Relaxed structures: AgInZrTe3

Films of AgInZrTe3 with (010) faces were cut to different thicknesses. Each has the bulk's composition, and bare surfaces. Indices refer to the conventional cell of the ordered crystal (P21/m). The in-plane lattice was held at the bulk's, and all atoms relaxed.

The (010) surface of AgInZrTe3 (P21/m), 4.1 Å film, relaxed in PBEsol:
12
Lattice="9.8991 -0.0004 0 -2.7076 8.3113 0 0 0 15.0407" pbc="T T F"
Te 3.55 0.735 5.689
Te 2.354 5.102 6.068
Te 6.779 6.333 6.243
In 6.325 1.567 6.824
Ag -1.362 8.226 7.145
Zr 2.616 2.642 7.392
Zr 4.576 5.669 7.649
Ag 8.553 0.085 7.896
In 0.867 6.744 8.216
Te 0.413 1.978 8.798
Te 4.837 3.209 8.973
Te 3.641 7.576 9.351

The (010) surface of AgInZrTe3 (P21/m), 4.1 Å film, relaxed in r2SCAN:
12
Lattice="10.1257 -0.0019 0 -2.7707 8.5208 0 0 0 15.0407" pbc="T T F"
Te 3.618 0.767 5.714
Te 2.456 5.201 6.057
Te 6.925 6.475 6.275
In 6.453 1.626 6.848
Ag -1.419 8.443 7.123
Zr 2.667 2.71 7.389
Zr 4.688 5.808 7.652
Ag 8.774 0.076 7.918
In 0.902 6.893 8.193
Te 0.43 2.044 8.765
Te 4.899 3.318 8.983
Te 3.737 7.752 9.326

The (010) surface of AgInZrTe3 (P21/m), 6.1 Å film, relaxed in PBEsol:
18
Lattice="9.8991 -0.0004 0 -2.7076 8.3113 0 0 0 17.0814" pbc="T T F"
Te 6.746 6.723 5.787
In 7.674 1.151 6.094
Te 3.311 0.913 6.513
Te 1.887 4.818 6.458
Ag 0.699 0.587 7.014
Zr 4.489 5.557 7.014
Te -0.491 2.512 8.541
Zr 2.413 2.712 8.541
Te 5.432 3.426 8.541
Ag 6.95 6.589 8.541
In 1.007 7.046 8.541
Te 3.84 7.854 8.541
Ag 0.699 0.587 10.067
Zr 4.489 5.557 10.067
Te 3.311 0.913 10.568
Te 1.887 4.818 10.624
In 7.674 1.151 10.987
Te 6.746 6.723 11.294

The (010) surface of AgInZrTe3 (P21/m), 6.1 Å film, relaxed in r2SCAN:
18
Lattice="10.1257 -0.0019 0 -2.7707 8.5208 0 0 0 17.0814" pbc="T T F"
Te 6.872 6.857 5.77
In 7.915 1.179 6.047
Te 1.967 4.951 6.444
Te 3.321 0.918 6.502
Ag 0.687 0.554 6.997
Zr 4.57 5.747 7.004
Te -0.469 2.535 8.541
Zr 2.454 2.767 8.541
Te 5.472 3.582 8.541
Ag 7.164 6.709 8.541
In 1.097 7.299 8.541
Te 3.945 8.081 8.541
Ag 0.687 0.554 10.085
Zr 4.57 5.747 10.078
Te 3.321 0.918 10.579
Te 1.967 4.951 10.638
In 7.915 1.179 11.034
Te 6.872 6.857 11.312

The (010) surface of AgInZrTe3 (P21/m), 8.2 Å film, relaxed in PBEsol:
24
Lattice="9.8991 -0.0004 0 -2.7076 8.3113 0 0 0 19.1221" pbc="T T F"
Te 6.86 6.475 5.919
Te 2.189 4.575 6.152
Te 3.512 0.628 6.462
Ag 0.835 0.474 6.736
In 6.854 1.591 6.714
Zr 4.551 5.589 7.119
In -0.069 6.179 7.773
Zr 2.51 2.533 8.19
Te -0.35 2.248 8.422
Ag 6.379 7.573 8.652
Te 5.289 3.582 8.779
Te 3.627 7.557 8.787
Te 3.565 0.754 10.335
Te 1.902 4.729 10.343
Ag 0.813 0.738 10.47
Te 7.541 6.062 10.7
Zr 4.682 5.777 10.933
In 7.26 2.132 11.349
Zr 2.64 2.722 12.003
In 0.338 6.72 12.408
Ag 6.357 7.837 12.386
Te 3.68 7.683 12.66
Te 5.003 3.736 12.97
Te 0.332 1.836 13.203

The (010) surface of AgInZrTe3 (P21/m), 10.2 Å film, relaxed in PBEsol:
30
Lattice="9.8991 -0.0004 0 -2.7076 8.3113 0 0 0 21.1628" pbc="T T F"
Te 6.397 7.007 5.573
In 7.227 1.143 6.307
Te 2.063 4.679 6.332
Te 3.567 0.77 6.519
Ag 0.944 0.427 6.745
Zr 4.536 5.591 7.038
Te -0.333 2.261 8.382
Zr 2.528 2.569 8.379
In 0.611 6.567 8.394
Te 5.391 3.551 8.621
Ag 6.381 7.632 8.608
Te 3.595 7.558 8.749
Ag 0.747 0.803 10.581
Te 3.468 0.937 10.581
In 7.309 1.845 10.581
Te 2.081 4.562 10.581
Zr 4.826 5.656 10.581
Te 7.67 6.193 10.581
Te 3.595 7.558 12.414
Te 5.391 3.551 12.542
Ag 6.381 7.632 12.555
Te -0.333 2.261 12.781
Zr 2.528 2.569 12.783
In 0.611 6.567 12.768
Zr 4.536 5.591 14.124
Ag 0.944 0.427 14.417
Te 3.567 0.77 14.644
Te 2.063 4.679 14.831
In 7.227 1.143 14.856
Te 6.397 7.007 15.59

The (010) surface of AgInZrTe3 (P21/m), 10.2 Å film, relaxed in r2SCAN:
30
Lattice="10.1257 -0.0019 0 -2.7707 8.5208 0 0 0 21.1628" pbc="T T F"
Te 6.515 7.154 5.447
In 7.526 1.202 6.161
Te 2.183 4.745 6.166
Te 3.582 0.792 6.439
Ag 0.934 0.406 6.629
Zr 4.597 5.77 6.897
Te -0.295 2.279 8.332
Zr 2.602 2.607 8.316
In 0.647 6.673 8.263
Te 5.443 3.742 8.535
Ag 6.532 7.852 8.55
Te 3.704 7.735 8.668
Ag 0.75 0.782 10.581
Te 3.492 0.983 10.581
In 7.519 2.03 10.581
Te 2.18 4.613 10.581
Zr 4.871 5.825 10.581
Te 7.7 6.348 10.581
Te 3.704 7.735 12.495
Te 5.443 3.742 12.628
Ag 6.532 7.852 12.613
Te -0.295 2.279 12.83
Zr 2.602 2.607 12.846
In 0.647 6.673 12.9
Zr 4.597 5.77 14.266
Ag 0.934 0.406 14.534
Te 3.582 0.792 14.724
In 7.526 1.202 15.002
Te 2.183 4.745 14.996
Te 6.515 7.154 15.715
